Relaxed structures: ThHg2

Biaxial strain was applied to ThHg2 in the (10-10) plane. Positive strain is tensile. The atoms and the rest of the lattice relaxed, so that the only stress is the imposed one.

ThHg2 (P63/mmc), relaxed in r2SCAN:
{"group": "P6_3/mmc", "cell": {"a": 4.857, "c": 7.599}, "sites": [["Hg", "4f", "1/3", "2/3", 0.0441], ["Th", "2b", 0, 0, 0.25]]}

ThHg2 (P63/mmc), relaxed in PBEsol:
{"group": "P6_3/mmc", "cell": {"a": 4.828, "c": 7.401}, "sites": [["Hg", "4f", "1/3", "2/3", 0.0416], ["Th", "2b", 0, 0, 0.25]]}

ThHg2 (P63/mmc), -1.2% biaxial strain in the (10-10) plane, relaxed in r2SCAN:
{"group": "Cmcm", "cell": {"a": 4.799, "b": 8.511, "c": 7.508}, "sites": [["Hg", "8f", 0, 0.3343, 0.5433], ["Th", "4c", 0, 0.004, 0.75]]}

ThHg2 (P63/mmc), -1.2% biaxial strain in the (10-10) plane, relaxed in PBEsol:
{"group": "Cmcm", "cell": {"a": 4.77, "b": 8.47, "c": 7.312}, "sites": [["Hg", "8f", 0, 0.3343, 0.5404], ["Th", "4c", 0, 0.0044, 0.75]]}

ThHg2 (P63/mmc), -2.4% biaxial strain in the (10-10) plane, relaxed in r2SCAN:
{"group": "Cmcm", "cell": {"a": 4.741, "b": 8.619, "c": 7.417}, "sites": [["Hg", "8f", 0, 0.3352, 0.5427], ["Th", "4c", 0, 0.0079, 0.75]]}

ThHg2 (P63/mmc), -2.4% biaxial strain in the (10-10) plane, relaxed in PBEsol:
{"group": "Cmcm", "cell": {"a": 4.712, "b": 8.597, "c": 7.223}, "sites": [["Hg", "8f", 0, 0.3353, 0.5387], ["Th", "4c", 0, 0.0094, 0.75]]}

ThHg2 (P63/mmc), -3.6% biaxial strain in the (10-10) plane, relaxed in r2SCAN:
{"group": "Cmcm", "cell": {"a": 4.682, "b": 8.751, "c": 7.326}, "sites": [["Hg", "8f", 0, 0.336, 0.5421], ["Th", "4c", 0, 0.0126, 0.75]]}

ThHg2 (P63/mmc), -3.6% biaxial strain in the (10-10) plane, relaxed in PBEsol:
{"group": "Cmcm", "cell": {"a": 4.654, "b": 8.725, "c": 7.134}, "sites": [["Hg", "8f", 0, 0.336, 0.5377], ["Th", "4c", 0, 0.0135, 0.75]]}

ThHg2 (P63/mmc), -3.6% biaxial strain in the (10-10) plane, other dimensions held, relaxed in r2SCAN:
{"group": "Cmcm", "cell": {"a": 4.682, "b": 8.413, "c": 7.326}, "sites": [["Hg", "8f", 0, 0.3348, 0.5413], ["Th", "4c", 0, 0.006, 0.75]]}

ThHg2 (P63/mmc), -3.6% biaxial strain in the (10-10) plane, other dimensions held, relaxed in PBEsol:
{"group": "Cmcm", "cell": {"a": 4.654, "b": 8.363, "c": 7.134}, "sites": [["Hg", "8f", 0, 0.3347, 0.5374], ["Th", "4c", 0, 0.0065, 0.75]]}
